Crystal record: Li2MgZrSe4 (P2/m)

The starting structure is a calculated one from the Alexandria database (agm004822056).

Method
We optimised the atoms and lattice with plane-wave PBEsol in VASP, keeping the symmetry. We then ran G0W0@HSE06 (VASP) on the result. For comparison we relaxed it with the machine-learned potential PET-MAD-S 1.6 and r2SCAN (GPAW).

Computing times, on virtual CPUs of a shared AMD EPYC server
Method | k-points | One run
PBEsol (VASP) | 4×7×4 | not given
r2SCAN (GPAW) | 4×7×4 | 2 min on 6 CPUs
TASK (GPAW) | 4×7×4 | 2.2 min on 2 CPUs
DD-r2SCANH (VASP) | 2×4×2 | not given
HSE06 (VASP) | 3×4×3 | not given
G0W0@HSE06 (VASP) | 2×4×2 | not given
PET-MAD-S 1.6 | n/a | under 1 s on 1 CPU
One run is the wall time to compute the 8-atom cell from scratch, at fixed geometry with those k-points, plus any analysis of its bands, orbitals and charges, which differs between methods. One run of DD-r2SCANH (VASP) leaves out the run for its permittivity. Semilocal runs correct the energies, forces and stresses of HSE06 (VASP) for a coarse k-mesh, and a single run's time leaves them out.

The G0W0@HSE06 gap is rough, as its basis and k-mesh aren't fully converged.

Structure
The crystal is monoclinic (P2/m). Its primitive cell in fractional coordinates:
a, b, c = 6.621, 3.827, 6.679 Å; α, β, γ = 90°, 109.05°, 90°
Li 0 0 0
Li 0.5 0.5 0
Mg 0 0.5 0.5
Se 0.2501 0 0.7424
Se 0.7499 0 0.2576
Se 0.2565 0.5 0.2523
Se 0.7435 0.5 0.7477
Zr 0.5 0 0.5

Li has 6 Se at 2.69 to 2.75 Å; Mg has 6 Se at 2.70 to 2.73 Å; Zr has 6 Se at 2.67 to 2.69 Å.

Properties
Property | Method and value
Band gap (eV) | PBEsol gives 0.43, G0W0@HSE06 gives 1.68, r2SCAN gives 0.89
Formation energy (eV/atom) | PBEsol gives −1.308, PET-MAD-S 1.6 gives −1.515
Volume per atom (Å³) | PBEsol gives 19.99, PET-MAD-S 1.6 gives 20.58, r2SCAN gives 20.72
Bulk modulus (GPa) | PBEsol gives 48, PET-MAD-S 1.6 gives 47, r2SCAN gives 48
Harmonic-mean electron mass (m_e) | PBEsol gives 0.322, r2SCAN gives 0.444
Harmonic-mean hole mass (m_e) | PBEsol gives 0.39, r2SCAN gives 0.47

In PBEsol the gap is direct; the valence edge is mainly Se p; the conduction edge is mainly Zr d. QSGW in the program VASP has no result, as its cycles of GW didn't settle.

Stability
At 0 K, PBEsol finds no imaginary vibration at the zone centre.